Relaxed structures: HfS2

In a sheet of HfS2, one S atom in 24 was replaced by Cl, As or Se. All runs used one cell of 36 atoms, in which the atoms and the in-plane lattice relaxed.

A sheet of HfS2, relaxed in r2SCAN (VASP):
36
Lattice="0 12.6043 0 -10.9156 -6.3021 0 0 0 15.907" pbc="T T F"
S -9.096 -5.252 6.524
S -7.277 -2.101 6.524
S -3.639 -2.101 6.524
S -9.096 1.05 6.524
S -5.458 1.05 6.524
S -1.819 1.05 6.524
S -7.277 4.201 6.524
S -3.639 4.201 6.524
S 0 4.201 6.524
S -5.458 7.352 6.524
S -1.819 7.352 6.524
S 0 10.504 6.524
Hf -9.096 -3.151 7.954
Hf -5.458 -3.151 7.954
Hf -7.277 0 7.954
Hf -3.639 0 7.954
Hf 0 0 7.954
Hf -9.096 3.151 7.954
Hf -5.458 3.151 7.954
Hf -1.819 3.151 7.954
Hf -7.277 6.302 7.954
Hf -3.639 6.302 7.954
Hf 0 6.302 7.954
Hf -1.819 9.453 7.954
S -7.277 -4.201 9.383
S -9.096 -1.05 9.383
S -5.458 -1.05 9.383
S -1.819 -1.05 9.383
S -7.277 2.101 9.383
S -3.639 2.101 9.383
S 0 2.101 9.383
S -9.096 5.252 9.383
S -5.458 5.252 9.383
S -1.819 5.252 9.383
S -3.639 8.403 9.383
S 0 8.403 9.383

Cl substituting for S in a sheet of HfS2, 1 in 24, relaxed in r2SCAN (VASP):
36
Lattice="0 12.5738 0 -10.8893 -6.2869 0 0 0 15.907" pbc="T T F"
Cl -9.074 -5.239 6.513
S -10.859 -2.107 6.526
S -7.29 -2.107 6.526
S -3.646 -2.105 6.499
S -5.445 1.048 6.47
S -1.79 1.027 6.526
S -9.074 1.067 6.499
S -7.254 4.223 6.526
S -3.613 4.182 6.499
S -5.47 7.314 6.526
S -1.815 7.335 6.47
S -0.006 10.51 6.526
Hf -5.452 -3.147 7.95
Hf -7.249 0.029 7.926
Hf -3.66 -0.006 7.926
Hf -5.425 3.12 7.926
Hf -1.808 3.139 7.95
Hf -9.074 3.151 7.95
Hf -3.6 6.281 7.926
Hf -0.01 6.316 7.926
Hf -1.835 9.407 7.926
Hf -9.074 -3.023 8.047
Hf -0.104 -0.06 8.047
Hf -7.155 6.227 8.047
S -10.873 -4.201 9.384
S -7.276 -4.201 9.384
S -1.852 -1.069 9.422
S -9.074 -1.005 9.422
S -5.448 -1.043 9.375
S -7.254 2.097 9.375
S -3.632 2.09 9.375
S -5.408 5.218 9.422
S -1.811 5.243 9.375
S -9.074 5.258 9.384
S -3.628 8.377 9.375
S -0.006 8.384 9.375

Cl substituting for S in a sheet of HfS2, 1 in 24, relaxed in PBEsol (GPAW):
36
Lattice="0 12.4283 0 -10.7632 -6.2141 0 0 0 15.907" pbc="T T F"
S -5.382 1.036 6.447
S -1.794 7.25 6.447
Cl -8.969 -5.178 6.508
S -10.732 -2.084 6.506
S -7.207 -2.084 6.506
S -3.606 -2.082 6.476
S -1.767 1.015 6.506
S -8.969 1.057 6.476
S -3.569 4.132 6.476
S -7.171 4.176 6.506
S -5.408 7.229 6.506
S -0.005 10.39 6.506
Hf -7.167 0.028 7.925
Hf -3.617 -0.007 7.925
Hf -5.361 3.085 7.925
Hf -3.559 6.207 7.925
Hf -0.009 6.243 7.925
Hf -1.814 9.3 7.925
Hf -5.389 -3.111 7.951
Hf -8.969 -2.994 8.046
Hf -0.098 -0.057 8.046
Hf -8.969 3.115 7.951
Hf -1.787 3.103 7.951
Hf -7.078 6.158 8.046
S -10.749 -4.151 9.409
S -7.19 -4.151 9.409
S -1.836 -1.06 9.441
S -8.969 -0.987 9.441
S -5.386 -1.031 9.396
S -7.169 2.073 9.396
S -3.59 2.065 9.396
S -8.969 5.195 9.409
S -5.339 5.154 9.441
S -1.789 5.183 9.396
S -3.586 8.279 9.396
S -0.007 8.287 9.396

As substituting for S in a sheet of HfS2, 1 in 24, relaxed in r2SCAN (VASP):
36
Lattice="0 12.5839 0 -10.898 -6.292 0 0 0 15.907" pbc="T T F"
As -9.082 -5.243 6.28
S -7.26 -2.098 6.526
S -3.63 -2.096 6.527
S -9.082 1.046 6.527
S -5.449 1.049 6.526
S -1.819 1.053 6.526
S -10.895 4.19 6.526
S -7.268 4.19 6.526
S -3.635 4.196 6.527
S -0.005 4.194 6.526
S -5.447 7.345 6.526
S -1.816 7.341 6.526
Hf -10.881 -6.282 7.964
Hf -9.082 -3.166 7.964
Hf -5.45 -3.147 7.957
Hf -10.897 -0.005 7.96
Hf -7.267 -0.005 7.96
Hf -3.628 0.001 7.96
Hf -9.082 3.148 7.957
Hf -5.453 3.15 7.96
Hf -1.815 3.145 7.957
Hf -7.282 6.302 7.964
Hf -3.638 6.293 7.96
Hf -1.813 9.442 7.96
S -7.255 -4.189 9.399
S -1.819 -1.05 9.395
S -9.082 -1.045 9.395
S -5.448 -1.048 9.393
S -7.265 2.096 9.393
S -3.634 2.098 9.393
S -0.01 2.103 9.399
S -9.082 5.231 9.399
S -5.446 5.242 9.395
S -1.818 5.244 9.393
S -3.631 8.39 9.393
S 0 8.388 9.393

As substituting for S in a sheet of HfS2, 1 in 24, relaxed in PBEsol (GPAW):
36
Lattice="0 12.4295 0 -10.7643 -6.2148 0 0 0 15.907" pbc="T T F"
As -8.97 -5.179 6.273
S -7.173 -2.077 6.502
S -3.585 -2.07 6.503
S -8.97 1.032 6.503
S -5.382 1.036 6.5
S -1.791 1.041 6.502
S -10.758 4.143 6.502
S -7.183 4.143 6.502
S -3.592 4.145 6.503
S -0.003 4.137 6.502
S -5.386 7.256 6.502
S -1.794 7.251 6.5
Hf -10.747 -6.205 7.971
Hf -8.97 -3.128 7.971
Hf -5.383 -3.108 7.956
Hf -7.177 -0.008 7.957
Hf -3.58 0.003 7.957
Hf -8.97 3.108 7.956
Hf -5.389 3.112 7.957
Hf -1.793 3.107 7.956
Hf -7.194 6.225 7.971
Hf -3.596 6.218 7.957
Hf 0.001 6.206 7.957
Hf -1.787 9.327 7.957
S -7.161 -4.134 9.428
S -8.97 -1.035 9.416
S -5.379 -1.033 9.413
S -1.795 -1.036 9.416
S -7.175 2.067 9.413
S -3.592 2.073 9.413
S -0.016 2.081 9.428
S -8.97 5.161 9.428
S -5.381 5.179 9.416
S -1.797 5.182 9.413
S -3.584 8.288 9.413
S -0.001 8.282 9.413

Se substituting for S in a sheet of HfS2, 1 in 24, relaxed in r2SCAN (VASP):
36
Lattice="0 12.6215 0 -10.9306 -6.3108 0 0 0 15.907" pbc="T T F"
Se -9.109 -5.259 6.327
S -7.277 -2.089 6.53
S -3.643 -2.103 6.536
S -9.109 1.051 6.536
S -5.465 1.052 6.537
S -1.84 1.053 6.53
S -7.279 4.191 6.53
S -3.644 4.207 6.536
S -0.01 4.222 6.53
S -5.447 7.364 6.53
S -1.822 7.363 6.537
S -0.008 10.502 6.53
Hf -9.109 -3.135 7.948
Hf -0.018 -0.01 7.948
Hf -7.269 6.301 7.948
Hf -5.465 -3.155 7.958
Hf -7.285 0.004 7.966
Hf -3.648 0 7.966
Hf -9.109 3.155 7.958
Hf -5.463 3.152 7.966
Hf -1.822 3.156 7.958
Hf -3.639 6.31 7.966
Hf -0.002 6.315 7.966
Hf -1.824 9.462 7.966
S -10.917 -4.215 9.365
S -7.3 -4.215 9.365
S -5.468 -1.055 9.394
S -1.824 -1.053 9.387
S -9.109 -1.05 9.387
S -10.929 2.108 9.394
S -7.289 2.108 9.394
S -3.639 2.103 9.394
S -9.109 5.274 9.365
S -5.464 5.258 9.387
S -1.819 5.256 9.394
S -3.648 8.414 9.394

Se substituting for S in a sheet of HfS2, 1 in 24, relaxed in PBEsol (GPAW):
36
Lattice="0 12.4792 0 -10.8073 -6.2396 0 0 0 15.907" pbc="T T F"
Se -9.006 -5.2 6.312
S -7.196 -2.068 6.51
S -3.602 -2.08 6.515
S -9.006 1.039 6.515
S -5.404 1.04 6.514
S -1.816 1.042 6.51
S -7.199 4.146 6.51
S -3.603 4.16 6.515
S -0.009 4.172 6.51
S -5.389 7.281 6.51
S -1.801 7.28 6.514
S -0.006 10.386 6.51
Hf -9.006 -3.101 7.953
Hf -5.403 -3.119 7.958
Hf -7.203 0.003 7.964
Hf -3.606 0 7.964
Hf -0.016 -0.009 7.953
Hf -9.006 3.119 7.958
Hf -5.402 3.117 7.964
Hf -1.802 3.12 7.958
Hf -7.189 6.23 7.953
Hf -3.599 6.24 7.964
Hf -0.002 6.243 7.964
Hf -1.803 9.356 7.964
S -10.796 -4.167 9.389
S -7.217 -4.167 9.389
S -9.006 -1.037 9.407
S -5.406 -1.043 9.412
S -1.804 -1.041 9.407
S -10.806 2.083 9.412
S -7.206 2.083 9.412
S -3.599 2.079 9.412
S -9.006 5.213 9.389
S -5.401 5.198 9.407
S -1.799 5.197 9.412
S -3.606 8.319 9.412
